Computed properties of FePtCo6 (Cmcm)

This crystal was built from FePtNi6 (Cmcm; itself made from Ni3Fe by substitution) by replacing Ni by Co.

How was it computed?
We optimised the atoms and lattice with plane-wave PBEsol in VASP, keeping the symmetry. For comparison we relaxed it with the machine-learned potential PET-OMat-S.

Computing times, on virtual CPUs of a shared Intel Xeon (Granite Rapids) server
Method | k-points | One run
PBEsol (VASP) | 6×6×7 | 3.5 min on 16 CPUs
PET-OMat-S | n/a | under 1 s on 1 CPU
One run is the wall time to compute the 16-atom cell from scratch, at fixed geometry with those k-points, plus any analysis of its bands, orbitals and charges, which differs between methods.

The density of states is a broadened average over interpolated bands, and can be 20% or more from the value at the Fermi level itself. The spins were started parallel, and another order may lie lower.

Where are the atoms?
data_FePtCo6
_symmetry_space_group_name_H-M 'Cmcm'
_symmetry_Int_Tables_number 63
_cell_length_a 7.111
_cell_length_b 10.021
_cell_length_c 5.014
_cell_angle_alpha 90
_cell_angle_beta 90
_cell_angle_gamma 90
loop_
_atom_site_label
_atom_site_fract_x
_atom_site_fract_y
_atom_site_fract_z
Fe1 0 0.1258 0.25
Co1 0 0.1226 0.75
Co2 0.25 0.25 0
Co3 0 0.3697 0.25
Co4 0.2406 0 0
Pt1 0 0.6236 0.25

What is known of its stability?
At 0 K, PET-OMat-S finds no imaginary vibration in a supercell of 32 atoms.

What does the calculation predict?
Property | PBEsol | PET-OMat-S
Formation energy (eV/atom) | 0.003 | −0.015
Spin moment per atom (μB) | 1.58 | n/a
Volume per atom (Å³) | 11.17 | 11.65
Bulk modulus (GPa) | n/a | 164
Density of states within 0.4 eV of E_F (states/eV per atom) | 1.18 | n/a

It has no band gap in PBEsol, and the states at the Fermi level are mainly Co d.